V2MnCo9 (P4/mmm)

The starting structure is a calculated one from the Alexandria database (agm005893494).

How was it computed?
The geometry is from PBEsol (our DFT code, 420 eV cutoff) under symmetry constraints. Single-point runs followed with all-electron LDA (VWN) (FLEUR). Values from the machine-learned potential MACE-MPA-0 follow a separate relaxation.

Computing times, on virtual CPUs of a shared AMD EPYC server
Method | k-points | One run
PBEsol (our DFT code) | 10×10×3 | 1.7 min on 1 CPU
LDA (VWN) (FLEUR) | 10×10×3 | not given
r2SCAN (VASP) | 10×10×3 | not given
rMGGAC (VASP) | 10×10×3 | not given
MACE-MPA-0 | n/a | under 1 s on 1 CPU
PBEsol+DMFT (w2dynamics) | 12×12×4 | not given
One run is the wall time to compute the 12-atom cell from scratch, at fixed geometry with those k-points, plus any analysis of its bands, orbitals and charges, which differs between methods. DMFT's k-points and times are for primitive cells, which can have fewer atoms, and one run covers its bands and all the iterations of its loop.

The formation energy's elemental references include antiferromagnetic fcc Mn. The density of states is a broadened average over interpolated bands, and can be 20% or more from the value at the Fermi level itself. Bulk V2MnCo9 was computed with parallel spins. At its relaxed geometry under PBEsol, the lower of two antiparallel starts ends within 15 meV per magnetic atom, so the true order is left open.

Where are the atoms?
{"space_group": "P4/mmm (No. 123)", "abc_angstrom": [3.454, 3.454, 10.382], "angles": [90, 90, 90], "sites": [["V", "2g", 0, 0, 0.3334], ["Mn", "1a", 0, 0, 0], ["Co", "1c", 0.5, 0.5, 0], ["Co", "2e", 0, 0.5, 0.5], ["Co", "2h", 0.5, 0.5, 0.3324], ["Co", "4i", 0, 0.5, 0.1639]]}

What does the calculation predict?
Property | Method and value
Formation energy (eV/atom) | PBEsol gives −0.131, MACE-MPA-0 gives −0.096
Bulk modulus (GPa) | PBEsol gives 268, MACE-MPA-0 gives 185
Density of states within 0.4 eV of E_F (states/eV per atom) | PBEsol gives 1.19, LDA (VWN) gives 1.33
Shear modulus (GPa) | PBEsol gives 168, MACE-MPA-0 gives 102

The hybrid HISS in our DFT code has no result, as its electronic state failed the program's own checks. The hybrid HSE06 in our DFT code has no result, as its electronic state failed the program's own checks.

What is known of its stability?
At 0 K, PBEsol finds no imaginary vibration at the zone centre.